Relaxed structures: W2MoSi6

In W2MoSi6, one Si atom in 18 (next to 1 Mo, 5 Si and 4 W) was replaced by Zn, Ge or As. All runs used one cell of 27 atoms, in which the atoms and the lattice relaxed.

Zn substituting for Si (next to 1 Mo, 5 Si and 4 W) in W2MoSi6 (Immm), 1 in 18, relaxed in PBE (Quantum ESPRESSO):
{"group": "Imm2", "cell": {"a": 9.656, "b": 9.66, "c": 7.932}, "sites": [["Mo", "2b", 0, 0.5, 0.3239], ["Mo", "4c", 0.1658, 0, 0.8337], ["Si", "2b", 0, 0.5, 0.9913], ["Si", "4c", 0.1658, 0, 0.5006], ["Si", "4c", 0.17, 0, 0.1684], ["Si", "4d", 0, 0.1652, 0.9999], ["Si", "4d", 0, 0.1695, 0.669], ["Si", "8e", 0.1649, 0.3357, 0.4993], ["Si", "8e", 0.1662, 0.3344, 0.1665], ["W", "4d", 0, 0.1657, 0.3337], ["W", "8e", 0.1707, 0.3296, 0.8372], ["Zn", "2b", 0, 0.5, 0.6621]]}

Ge substituting for Si (next to 1 Mo, 5 Si and 4 W) in W2MoSi6 (Immm), 1 in 18, relaxed in PBE (Quantum ESPRESSO):
{"group": "Imm2", "cell": {"a": 9.693, "b": 9.694, "c": 7.885}, "sites": [["Ge", "2a", 0, 0, 0.1684], ["Mo", "2a", 0, 0, 0.5032], ["Mo", "4d", 0, 0.3334, 0.4997], ["Si", "2a", 0, 0, 0.8326], ["Si", "4c", 0.1661, 0.5, 0.3346], ["Si", "4c", 0.1666, 0.5, 0.6646], ["Si", "4d", 0, 0.3331, 0.1651], ["Si", "4d", 0, 0.3336, 0.8341], ["Si", "8e", 0.1662, 0.1664, 0.665], ["Si", "8e", 0.1684, 0.1687, 0.3362], ["W", "4c", 0.1665, 0.5, 0.9997], ["W", "8e", 0.1675, 0.1677, 0.9988]]}

As substituting for Si (next to 1 Mo, 5 Si and 4 W) in W2MoSi6 (Immm), 1 in 18, relaxed in PBE (Quantum ESPRESSO):
{"group": "Imm2", "cell": {"a": 9.702, "b": 9.703, "c": 7.894}, "sites": [["As", "2a", 0, 0, 0.1676], ["Mo", "2a", 0, 0, 0.5016], ["Mo", "4d", 0, 0.3336, 0.4992], ["Si", "2a", 0, 0, 0.8273], ["Si", "4c", 0.1657, 0.5, 0.6651], ["Si", "4c", 0.1662, 0.5, 0.3346], ["Si", "4d", 0, 0.3335, 0.8341], ["Si", "4d", 0, 0.3341, 0.1656], ["Si", "8e", 0.1663, 0.1665, 0.6647], ["Si", "8e", 0.1702, 0.1705, 0.3371], ["W", "4c", 0.1663, 0.5, 0.9993], ["W", "8e", 0.1664, 0.1666, 0.0001]]}
